Relaxed structures from a DFT study of Se on C's site in C (Fd-3m)

They can include metastable forms, forms that only their symmetry keeps from distorting, and reference structures, such as a clean host or a free molecule. Many lattices were held, and may come from another functional.

A supercell with the defect (63 C and 1 Se atoms, charge +2), relaxed in r2SCAN:
64
Lattice="0 0 7.1222 0 -7.1222 0 7.1222 0 0" pbc="T T T"
Se 0.445 -6.677 0.445
C 4.006 -6.677 0.445
C 2.265 -4.857 0.442
C 5.748 -4.857 0.448
C 0.445 -3.116 0.445
C 4.006 -3.116 0.445
C 2.265 -1.375 0.448
C 5.748 -1.375 0.442
C 3.127 -5.786 1.336
C 1.336 -3.996 1.336
C 4.877 -3.987 1.338
C 3.136 -2.245 1.338
C 6.677 -2.236 1.336
C 4.886 -0.446 1.336
C 6.545 -5.655 1.468
C 1.468 -0.578 1.468
C 4.002 -4.892 2.23
C 2.231 -3.121 2.23
C 5.782 -3.112 2.23
C 4.011 -1.34 2.23
C 2.265 -6.68 2.265
C 5.748 -6.674 2.265
C 0.443 -4.857 2.265
C 0.448 -1.375 2.265
C 1.336 -5.786 3.126
C 4.877 -5.784 3.135
C 3.116 -4.006 3.116
C 6.674 -3.987 3.135
C 1.338 -2.245 3.135
C 4.896 -2.226 3.116
C 3.136 -0.448 3.135
C 6.677 -0.446 3.126
C 0.445 -6.677 4.006
C 4.006 -6.677 4.006
C 2.231 -4.892 4.002
C 5.782 -4.892 4.011
C 0.445 -3.116 4.006
C 4.006 -3.116 4.006
C 2.231 -1.34 4.011
C 5.782 -1.34 4.002
C 3.136 -5.784 4.877
C 6.677 -5.786 4.886
C 1.338 -3.987 4.877
C 4.896 -4.006 4.896
C 3.116 -2.226 4.896
C 6.674 -2.245 4.877
C 1.336 -0.446 4.886
C 4.877 -0.448 4.877
C 2.265 -6.674 5.747
C 5.748 -6.68 5.747
C 0.448 -4.857 5.747
C 0.443 -1.375 5.747
C 4.011 -4.892 5.782
C 2.231 -3.112 5.782
C 5.782 -3.121 5.782
C 4.002 -1.34 5.782
C 1.468 -5.655 6.545
C 6.545 -0.577 6.545
C 4.886 -5.786 6.676
C 3.136 -3.987 6.674
C 6.677 -3.996 6.676
C 1.336 -2.236 6.676
C 4.877 -2.245 6.674
C 3.127 -0.446 6.676

A supercell with the defect (215 C and 1 Se atoms, charge +2), relaxed in r2SCAN:
216
Lattice="0 0 10.6834 0 -10.6834 0 10.6834 0 0" pbc="T T T"
Se 0.444 -10.237 0.446
C 4.019 -10.238 0.445
C 7.555 -10.238 0.445
C 5.787 -8.454 0.445
C 2.271 -8.413 0.442
C 9.302 -8.412 0.449
C 0.445 -6.665 0.445
C 4.02 -6.664 0.445
C 7.554 -6.663 0.445
C 2.229 -4.897 0.445
C 5.787 -4.897 0.445
C 9.345 -4.897 0.445
C 0.445 -3.128 0.445
C 4.02 -3.13 0.445
C 7.554 -3.13 0.445
C 2.271 -1.381 0.447
C 9.303 -1.381 0.442
C 5.787 -1.339 0.445
C 3.134 -9.347 1.336
C 6.671 -9.345 1.339
C 4.9 -7.563 1.336
C 1.336 -7.549 1.336
C 8.428 -7.538 1.342
C 3.12 -5.783 1.336
C 6.671 -5.781 1.337
C 10.235 -5.78 1.339
C 1.338 -4.012 1.338
C 4.902 -4.012 1.337
C 8.453 -4.01 1.336
C 3.145 -2.255 1.342
C 6.673 -2.23 1.336
C 10.237 -2.244 1.336
C 4.903 -0.448 1.338
C 8.439 -0.446 1.336
C 10.101 -9.21 1.473
C 1.472 -0.582 1.471
C 5.787 -10.238 2.229
C 4.013 -8.453 2.23
C 7.553 -8.451 2.233
C 2.23 -6.67 2.23
C 5.785 -6.674 2.228
C 9.341 -6.662 2.233
C 0.445 -4.897 2.229
C 4.01 -4.898 2.228
C 7.564 -4.895 2.228
C 2.233 -3.13 2.232
C 5.788 -3.12 2.228
C 9.344 -3.123 2.23
C 4.021 -1.342 2.232
C 7.561 -1.34 2.23
C 2.271 -10.242 2.271
C 9.302 -10.235 2.271
C 0.442 -8.412 2.271
C 0.448 -1.381 2.271
C 1.336 -9.347 3.134
C 4.9 -9.347 3.121
C 8.428 -9.341 3.146
C 3.118 -7.565 3.118
C 6.671 -7.562 3.121
C 10.231 -7.538 3.146
C 1.336 -5.783 3.121
C 4.897 -5.786 3.118
C 8.452 -5.78 3.121
C 3.121 -4.012 3.121
C 6.677 -4.006 3.118
C 10.237 -4.01 3.121
C 1.342 -2.255 3.145
C 4.903 -2.231 3.121
C 8.456 -2.227 3.118
C 3.145 -0.451 3.145
C 6.673 -0.446 3.121
C 10.237 -0.446 3.134
C 0.445 -10.238 4.018
C 4.02 -10.239 4.02
C 7.554 -10.238 4.02
C 2.23 -8.453 4.013
C 5.785 -8.455 4.01
C 9.341 -8.451 4.021
C 0.445 -6.663 4.02
C 4.008 -6.676 4.008
C 7.564 -6.674 4.009
C 2.229 -4.898 4.01
C 5.787 -4.897 4.008
C 9.345 -4.895 4.01
C 0.446 -3.13 4.02
C 4.009 -3.119 4.009
C 7.566 -3.118 4.008
C 2.233 -1.342 4.02
C 5.788 -1.338 4.01
C 9.344 -1.34 4.013
C 3.12 -9.347 4.9
C 6.671 -9.346 4.903
C 10.235 -9.345 4.903
C 1.336 -7.563 4.901
C 4.897 -7.565 4.897
C 8.452 -7.562 4.903
C 3.118 -5.786 4.897
C 6.676 -5.785 4.898
C 10.237 -5.781 4.903
C 1.336 -4.012 4.902
C 4.898 -4.008 4.898
C 8.456 -4.006 4.897
C 3.121 -2.231 4.903
C 6.677 -2.228 4.897
C 10.237 -2.23 4.9
C 1.338 -0.448 4.903
C 4.902 -0.446 4.902
C 8.453 -0.446 4.901
C 2.229 -10.238 5.787
C 5.787 -10.239 5.787
C 9.345 -10.238 5.787
C 0.445 -8.454 5.787
C 4.01 -8.455 5.785
C 7.564 -8.455 5.788
C 2.229 -6.674 5.785
C 5.787 -6.676 5.787
C 9.345 -6.674 5.788
C 0.445 -4.897 5.787
C 4.008 -4.897 5.787
C 7.566 -4.897 5.787
C 2.229 -3.12 5.788
C 5.787 -3.118 5.787
C 9.345 -3.12 5.785
C 0.445 -1.339 5.787
C 4.01 -1.338 5.788
C 7.564 -1.338 5.785
C 1.338 -9.345 6.671
C 4.902 -9.347 6.671
C 8.453 -9.347 6.673
C 3.121 -7.562 6.671
C 6.677 -7.565 6.677
C 10.237 -7.563 6.673
C 1.336 -5.781 6.671
C 4.898 -5.785 6.676
C 8.456 -5.786 6.677
C 3.118 -4.007 6.677
C 6.676 -4.008 6.676
C 10.237 -4.012 6.671
C 1.336 -2.23 6.673
C 4.897 -2.228 6.677
C 8.453 -2.231 6.671
C 3.121 -0.446 6.673
C 6.671 -0.446 6.671
C 10.235 -0.448 6.671
C 0.445 -10.238 7.555
C 4.02 -10.238 7.554
C 7.554 -10.239 7.554
C 2.233 -8.451 7.553
C 5.788 -8.455 7.564
C 9.344 -8.453 7.561
C 0.446 -6.664 7.554
C 4.009 -6.674 7.564
C 7.566 -6.676 7.566
C 2.229 -4.895 7.564
C 5.787 -4.897 7.566
C 9.345 -4.898 7.564
C 0.445 -3.13 7.554
C 4.008 -3.118 7.566
C 7.565 -3.119 7.564
C 2.231 -1.34 7.56
C 5.786 -1.338 7.564
C 9.341 -1.342 7.553
C 3.145 -9.342 8.429
C 10.237 -9.347 8.439
C 1.342 -7.538 8.429
C 10.232 -2.255 8.429
C 8.429 -0.451 8.429
C 1.337 -0.446 8.439
C 6.673 -9.347 8.453
C 4.903 -7.562 8.453
C 8.456 -7.565 8.456
C 3.121 -5.781 8.453
C 6.677 -5.786 8.456
C 10.237 -5.783 8.453
C 1.336 -4.01 8.453
C 4.897 -4.007 8.456
C 8.453 -4.012 8.453
C 3.118 -2.228 8.456
C 6.671 -2.231 8.453
C 4.901 -0.446 8.453
C 2.271 -10.236 9.302
C 5.787 -10.238 9.344
C 9.303 -10.242 9.302
C 4.021 -8.451 9.341
C 7.561 -8.453 9.343
C 0.448 -8.413 9.302
C 2.233 -6.663 9.341
C 5.788 -6.674 9.345
C 9.344 -6.67 9.343
C 0.445 -4.897 9.344
C 4.01 -4.895 9.345
C 7.564 -4.898 9.345
C 2.231 -3.123 9.343
C 5.786 -3.12 9.345
C 9.341 -3.13 9.341
C 0.443 -1.381 9.302
C 4.014 -1.34 9.343
C 7.553 -1.342 9.341
C 1.472 -9.212 10.102
C 10.103 -0.582 10.102
C 4.903 -9.345 10.235
C 8.439 -9.347 10.238
C 6.673 -7.563 10.238
C 3.145 -7.538 10.232
C 10.237 -7.549 10.238
C 1.338 -5.781 10.235
C 4.902 -5.781 10.237
C 8.453 -5.783 10.238
C 3.121 -4.01 10.237
C 6.671 -4.012 10.237
C 10.235 -4.012 10.235
C 8.429 -2.255 10.232
C 1.337 -2.244 10.237
C 4.901 -2.23 10.237
C 3.135 -0.446 10.237
C 6.671 -0.448 10.235

A supercell with the defect (63 C and 1 Se atoms, charge +2), relaxed in HSE06 with r2SCAN's correction to the forces for the k-mesh:
64
Lattice="0 0 7.0868 0 -7.0868 0 7.0868 0 0" pbc="T T T"
Se 0.444 -6.645 0.442
C 3.987 -6.645 0.442
C 2.255 -4.834 0.44
C 5.72 -4.834 0.444
C 0.444 -3.101 0.442
C 3.987 -3.101 0.442
C 2.255 -1.369 0.444
C 5.719 -1.369 0.44
C 3.11 -5.756 1.33
C 1.329 -3.975 1.33
C 4.852 -3.966 1.333
C 3.119 -2.233 1.333
C 6.642 -2.224 1.33
C 4.861 -0.443 1.33
C 6.511 -5.625 1.461
C 1.46 -0.574 1.462
C 3.983 -4.868 2.218
C 2.22 -3.105 2.219
C 5.754 -3.097 2.218
C 3.991 -1.334 2.219
C 2.255 -6.647 2.253
C 5.72 -6.643 2.253
C 0.442 -4.834 2.253
C 0.446 -1.369 2.253
C 1.329 -5.757 3.111
C 4.852 -5.754 3.12
C 3.1 -3.985 3.102
C 6.64 -3.966 3.12
C 1.331 -2.233 3.121
C 4.871 -2.214 3.102
C 3.119 -0.445 3.121
C 6.642 -0.443 3.111
C 0.444 -6.645 3.985
C 3.987 -6.645 3.985
C 2.22 -4.868 3.981
C 5.754 -4.868 3.99
C 0.444 -3.101 3.985
C 3.987 -3.101 3.985
C 2.22 -1.334 3.99
C 5.754 -1.334 3.981
C 3.119 -5.754 4.854
C 6.642 -5.756 4.863
C 1.331 -3.966 4.854
C 4.871 -3.985 4.872
C 3.1 -2.214 4.873
C 6.64 -2.233 4.854
C 1.328 -0.443 4.863
C 4.852 -0.445 4.854
C 2.255 -6.642 5.718
C 5.719 -6.647 5.718
C 0.446 -4.834 5.718
C 0.441 -1.369 5.718
C 3.991 -4.868 5.752
C 2.22 -3.097 5.753
C 5.754 -3.105 5.752
C 3.983 -1.334 5.752
C 1.46 -5.625 6.513
C 6.511 -0.574 6.513
C 4.861 -5.757 6.644
C 3.119 -3.966 6.642
C 6.642 -3.975 6.644
C 1.328 -2.224 6.644
C 4.852 -2.233 6.642
C 3.109 -0.443 6.644

A supercell with the defect (63 C and 1 Se atoms, charge +2), relaxed in PBEsol with r2SCAN's correction to the forces for the k-mesh:
64
Lattice="0 0 7.1099 0 -7.1099 0 7.1099 0 0" pbc="T T T"
Se 0.445 -6.666 0.444
C 4 -6.666 0.444
C 2.263 -4.849 0.442
C 5.738 -4.849 0.445
C 0.445 -3.111 0.444
C 4 -3.111 0.443
C 2.263 -1.374 0.445
C 5.738 -1.374 0.442
C 3.12 -5.775 1.335
C 1.333 -3.988 1.335
C 4.867 -3.979 1.337
C 3.129 -2.241 1.337
C 6.664 -2.231 1.335
C 4.877 -0.444 1.335
C 6.528 -5.639 1.47
C 1.468 -0.58 1.47
C 3.996 -4.884 2.226
C 2.228 -3.116 2.226
C 5.773 -3.107 2.226
C 4.005 -1.339 2.226
C 2.263 -6.668 2.261
C 5.738 -6.664 2.261
C 0.443 -4.849 2.261
C 0.447 -1.374 2.261
C 1.333 -5.775 3.121
C 4.867 -5.773 3.131
C 3.11 -3.998 3.112
C 6.661 -3.979 3.131
C 1.336 -2.241 3.131
C 4.887 -2.221 3.112
C 3.129 -0.447 3.131
C 6.664 -0.444 3.121
C 0.445 -6.666 3.998
C 4 -6.666 3.999
C 2.228 -4.884 3.994
C 5.773 -4.884 4.003
C 0.445 -3.111 3.999
C 4 -3.111 3.998
C 2.228 -1.339 4.003
C 5.773 -1.339 3.994
C 3.129 -5.773 4.869
C 6.664 -5.775 4.879
C 1.336 -3.979 4.869
C 4.887 -3.998 4.889
C 3.11 -2.221 4.888
C 6.661 -2.241 4.869
C 1.333 -0.444 4.879
C 4.868 -0.447 4.869
C 2.263 -6.665 5.736
C 5.738 -6.668 5.736
C 0.447 -4.849 5.736
C 0.443 -1.374 5.736
C 4.005 -4.884 5.771
C 2.228 -3.107 5.771
C 5.773 -3.116 5.771
C 3.996 -1.339 5.771
C 1.468 -5.64 6.53
C 6.529 -0.58 6.53
C 4.877 -5.775 6.666
C 3.129 -3.979 6.663
C 6.664 -3.988 6.666
C 1.333 -2.231 6.666
C 4.868 -2.241 6.663
C 3.12 -0.444 6.666
